Ca4Pt4SiGe3 (R3)

Ca4Pt4SiGe3 was built from CaPtSi (P213) by replacing 75% of the Si by Ge in an ordered pattern.

r2SCAN: meta-GGA DFT, gave the structure
PBEsol: plane-wave DFT, relaxed for itself
SevenNet-l3i5: machine-learned potential, relaxed for itself

Computing times, on virtual CPUs of a shared AMD EPYC server
Method | k-points | One run
r2SCAN | 5×5×5 | 1.7 min on 1 CPU
PBEsol | 5×5×5 | 52 s on 1 CPU
SevenNet-l3i5 | n/a | under 1 s on 1 CPU
One run is the wall time to compute the 12-atom cell from scratch, at fixed geometry with those k-points, plus any analysis of its bands, orbitals and charges, which differs between methods.

The density of states is a broadened average over interpolated bands, and can be 20% or more from the value at the Fermi level itself.

The crystal is trigonal (R3). Its primitive cell in POSCAR format:
Ca4Pt4SiGe3
1.0
6.4277 -0.0031 0.0031
-0.0031 6.4277 -0.0031
0.0031 -0.0031 6.4277
Ge Si Ca Pt
3 1 4 4
Direct
0.4266 0.4252 0.4225
0.0748 0.5775 0.9266
0.9225 0.0734 0.5748
0.5795 0.9205 0.0795
0.126 0.1241 0.1247
0.3759 0.8753 0.626
0.6247 0.374 0.8759
0.8752 0.6248 0.3752
0.8154 0.826 0.8304
0.674 0.1696 0.3154
0.3304 0.6846 0.174
0.1748 0.3252 0.6748

Property | Method and value
Formation energy (eV/atom) | r2SCAN gives −0.980, PBEsol gives −0.882, SevenNet-l3i5 gives −0.901
Volume per atom (Å³) | r2SCAN gives 22.13, PBEsol gives 21.81, SevenNet-l3i5 gives 22.67
Bulk modulus (GPa) | r2SCAN gives 85, PBEsol gives 82
Density of states within 0.4 eV of E_F (states/eV per atom) | r2SCAN gives 0.27, PBEsol gives 0.31
Shear modulus (GPa) | r2SCAN gives 15, PBEsol gives 11

It has no band gap in r2SCAN.

At 0 K, PBEsol finds no imaginary vibration at the zone centre, though SevenNet-l3i5 finds almost no stiffness against one strain. Its r2SCAN energy of mixing from CaPtSi and CaPtGe in the P213 structure is −3 meV/atom.